Sc5AlIn2N8 (P2)

Sc5AlIn2N8 was built from Sc5Al3N8 (Cmm2; itself made from ScN by substitution) by replacing 66.7% of the Al by In in an ordered pattern.

How was it computed?
We optimised the atoms and lattice with plane-wave PBEsol in VASP, keeping the symmetry. For comparison we relaxed it with the machine-learned potential PET-MAD-S 1.6+D3(BJ).

Computing times, on virtual CPUs of a shared server
Method | k-points | One run
PBEsol (VASP) | 5×5×4 | 3.9 min on 2 CPUs
r2SCAN (VASP) | 5×5×4 | 4.6 min on 4 CPUs
PET-MAD-S 1.6+D3(BJ) | n/a | under 1 s on 1 CPU
One run is the wall time to compute the 16-atom cell from scratch, at fixed geometry with those k-points, plus any analysis of its bands, orbitals and charges, which differs between methods.

What does the calculation predict?
Band gap (eV): PBEsol gives 1.27
Formation energy (eV/atom): PBEsol gives −1.373, PET-MAD-S 1.6+D3(BJ) gives −1.592
Volume per atom (Å³): PBEsol gives 11.21, PET-MAD-S 1.6+D3(BJ) gives 11.14
Bulk modulus (GPa): PET-MAD-S 1.6+D3(BJ) gives 207

In PBEsol the gap is nearly direct; the valence edge is mainly N p; the conduction edge is mainly Sc d. r2SCAN in the program VASP disagrees on the band gap, giving 1.77 eV. PBEsol in the program GPAW has no result, as it didn't converge within the allowed steps.

What is known of its stability?
At 0 K, PET-MAD-S 1.6+D3(BJ) finds no imaginary vibration in a supercell of 64 atoms. Its PBEsol energy of mixing from Sc5Al3N8 and Sc5In3N8 in the Cmm2 structure is +14 meV/atom.

Where are the atoms?
data_Sc5AlIn2N8
_symmetry_space_group_name_H-M 'P2'
_symmetry_Int_Tables_number 3
_cell_length_a 5.491
_cell_length_b 6.305
_cell_length_c 5.493
_cell_angle_alpha 90
_cell_angle_beta 109.43
_cell_angle_gamma 90
loop_
_atom_site_label
_atom_site_fract_x
_atom_site_fract_y
_atom_site_fract_z
N1 0.24 0.0095 0.247
N2 0.7458 0.7447 0.2349
N3 0.2651 0.4968 0.2264
N4 0.7388 0.2485 0.2427
In1 0.5 0.7534 0.5
In2 0 0.496 0.5
Al1 0.5 0.4964 0
Sc1 0 0.0007 0.5
Sc2 0.5 0.2559 0.5
Sc3 0.5 0.0004 0
Sc4 0 0.7468 0
Sc5 0 0.2514 0